Relaxed structures: GeSiO4

Films of GeSiO4 with (100) faces were cut to different thicknesses. Each has the bulk's composition, and bare surfaces. The in-plane lattice was held at the bulk's, and all atoms relaxed.

The (100) surface of GeSiO4 (P-421m), 4.3 Å film, relaxed in PBEsol (GPAW):
12
Lattice="4.3186 0 0 0 5.5966 0 0 0 16.8712" pbc="T T F"
O 2.852 0.616 6.416
O 2.927 3.613 6.46
Ge 2.376 2.109 7.322
Si 2.348 4.917 7.42
O 1.248 3.56 8.034
O 1.204 0.631 8.067
O 3.408 2.037 8.838
O 3.363 4.965 8.804
Si 0.189 0.679 9.451
Ge 0.216 3.487 9.549
O 0.768 1.983 10.411
O 0.693 4.981 10.455

The (100) surface of GeSiO4 (P-421m), 6.5 Å film, relaxed in PBEsol (GPAW):
18
Lattice="4.3186 0 0 0 5.5966 0 0 0 19.0307" pbc="T T F"
O 2.72 0.601 6.395
O 2.804 3.593 6.453
Ge 2.246 2.088 7.319
Si 2.242 4.91 7.413
O 1.157 0.639 8.131
O 1.196 3.562 8.087
O 3.434 2.032 8.742
O 3.395 4.965 8.716
Si 0 0.687 9.515
Ge 0 3.508 9.515
O 0.884 2.032 10.289
O 0.924 4.965 10.315
O 3.161 0.639 10.899
O 3.123 3.562 10.944
Si 2.076 4.91 11.618
Ge 2.073 2.088 11.711
O 1.598 0.601 12.636
O 1.514 3.593 12.578

The (100) surface of GeSiO4 (P-421m), 8.6 Å film, relaxed in PBEsol (GPAW):
24
Lattice="4.3186 0 0 0 5.5966 0 0 0 21.1902" pbc="T T F"
O 2.768 0.602 6.387
O 2.859 3.594 6.444
Ge 2.305 2.09 7.314
Si 2.299 4.909 7.407
O 1.223 0.641 8.138
O 1.259 3.561 8.087
O 3.494 2.033 8.735
O 3.456 4.964 8.7
Si 0.061 0.68 9.503
Ge 0.062 3.515 9.516
O 0.884 2.032 10.32
O 0.924 4.963 10.344
O 3.084 0.634 10.846
O 3.043 3.565 10.87
Ge 2.221 2.081 11.674
Si 2.22 4.916 11.687
O 1.297 0.632 12.491
O 1.335 3.563 12.455
O 3.418 2.036 13.103
O 3.383 4.956 13.052
Si 0.139 0.688 13.783
Ge 0.145 3.506 13.876
O 0.699 2.003 14.747
O 0.609 4.995 14.804
